Relaxed structures: W4Mo3

One point defect at a time was put into W4Mo3: W vacancy (next to 8 Mo); W vacancy (next to 4 Mo and 4 W). The perfect cell has 35 atoms. Its lattice was held, and the atoms relaxed.

A neutral W vacancy (next to 8 Mo) in W4Mo3 (I4/mmm), 35-atom cell, relaxed in r2SCAN:
{"group": "I4", "cell": {"a": 7.067, "c": 22.117}, "sites": [["Mo", "2a", 0, 0, 0.6574], ["Mo", "2a", 0, 0, 0.7998], ["Mo", "2a", 0, 0, 0.9427], ["Mo", "8c", 0.1003, 0.3002, 0.4431], ["Mo", "8c", 0.1005, 0.2984, 0.1575], ["Mo", "8c", 0.1006, 0.2985, 0.2996], ["W", "2a", 0, 0, 0.0866], ["W", "2a", 0, 0, 0.3705], ["W", "2a", 0, 0, 0.5142], ["W", "8c", 0.0984, 0.301, 0.8704], ["W", "8c", 0.0987, 0.3009, 0.5868], ["W", "8c", 0.1003, 0.3002, 0.0138], ["W", "8c", 0.1027, 0.3019, 0.7287]]}

A neutral W vacancy (next to 8 Mo) in W4Mo3 (I4/mmm), 35-atom cell, relaxed in PBEsol:
{"group": "I4", "cell": {"a": 7.029, "c": 22.0}, "sites": [["Mo", "2a", 0, 0, 0.0576], ["Mo", "2a", 0, 0, 0.1997], ["Mo", "2a", 0, 0, 0.3426], ["Mo", "8c", 0.1003, 0.3001, 0.843], ["Mo", "8c", 0.1005, 0.2981, 0.5577], ["Mo", "8c", 0.1006, 0.2982, 0.6995], ["W", "2a", 0, 0, 0.4867], ["W", "2a", 0, 0, 0.7705], ["W", "2a", 0, 0, 0.9142], ["W", "8c", 0.0985, 0.3011, 0.2704], ["W", "8c", 0.0988, 0.301, 0.9869], ["W", "8c", 0.1002, 0.3001, 0.4138], ["W", "8c", 0.1024, 0.302, 0.1288]]}

A neutral W vacancy (next to 4 Mo and 4 W) in W4Mo3 (I4/mmm), 35-atom cell, relaxed in r2SCAN:
{"group": "I4", "cell": {"a": 7.067, "c": 22.117}, "sites": [["Mo", "2a", 0, 0, 0.657], ["Mo", "2a", 0, 0, 0.7998], ["Mo", "2a", 0, 0, 0.9433], ["Mo", "8c", 0.0988, 0.3008, 0.4435], ["Mo", "8c", 0.1003, 0.3003, 0.3003], ["Mo", "8c", 0.1005, 0.298, 0.1566], ["W", "2a", 0, 0, 0.2277], ["W", "2a", 0, 0, 0.3716], ["W", "2a", 0, 0, 0.5142], ["W", "8c", 0.0981, 0.301, 0.7278], ["W", "8c", 0.1001, 0.2972, 0.0147], ["W", "8c", 0.1003, 0.3004, 0.8711], ["W", "8c", 0.1026, 0.3018, 0.586]]}

A neutral W vacancy (next to 4 Mo and 4 W) in W4Mo3 (I4/mmm), 35-atom cell, relaxed in PBEsol:
{"group": "I4", "cell": {"a": 7.029, "c": 22.0}, "sites": [["Mo", "2a", 0, 0, 0.0569], ["Mo", "2a", 0, 0, 0.1998], ["Mo", "2a", 0, 0, 0.3432], ["Mo", "8c", 0.0988, 0.3009, 0.8435], ["Mo", "8c", 0.1003, 0.3001, 0.7002], ["Mo", "8c", 0.1005, 0.2977, 0.5565], ["W", "2a", 0, 0, 0.6277], ["W", "2a", 0, 0, 0.7717], ["W", "2a", 0, 0, 0.9143], ["W", "8c", 0.0981, 0.3011, 0.1278], ["W", "8c", 0.1001, 0.2969, 0.4147], ["W", "8c", 0.1002, 0.3003, 0.2711], ["W", "8c", 0.1023, 0.3019, 0.9861]]}
